AuAsSn2O6 (Pmm2)

This crystal was modelled from AuSbSn2O6 (Pmm2; itself made from PbTiO3 by substitution) by replacing Sb by As.

How was it computed?
PBE: plane-wave DFT (VASP), gave the structure
MACE-MPA-0: machine-learned potential, relaxed for itself

Computing times, on virtual CPUs of a shared server
Method | k-points | One run
PBE (VASP) | 7×3×7 | 2.4 min on 1 CPU
MACE-MPA-0 | n/a | under 1 s on 1 CPU
One run is the wall time to compute the 10-atom cell from scratch, at fixed geometry with those k-points, plus any analysis of its bands, orbitals and charges, which differs between methods.

A machine-learned potential finds that this structure, once disturbed, distorts and gains at least 105 meV per atom.

Where are the atoms?
The crystal is orthorhombic (Pmm2). Its primitive cell in fractional coordinates:
a, b, c = 3.982, 8.44, 4.068 Å; α, β, γ = 90°, 90°, 90°
O 0.5 0 0.4921
O 0 0.3215 0.4796
O 0.5 0.2252 0.973
O 0.5 0.5 0.5858
O 0 0.6785 0.4796
O 0.5 0.7748 0.973
Sn 0.5 0.2387 0.4657
Sn 0.5 0.7613 0.4657
As 0 0.5 0.7557
Au 0 0 0.9495

As has 4 O at 1.88 to 2.11 Å.

What is known of its stability?
At 0 K, MACE-MPA-0 finds it unstable, with imaginary vibration at the zone centre (down to 213i cm⁻¹).

What does the calculation predict?
Property | Method and value
Band gap (eV) | PBE gives 0.27
Formation energy (eV/atom) | PBE gives −0.943, MACE-MPA-0 gives −1.099
Volume per atom (Å³) | PBE gives 13.67, MACE-MPA-0 gives 13.71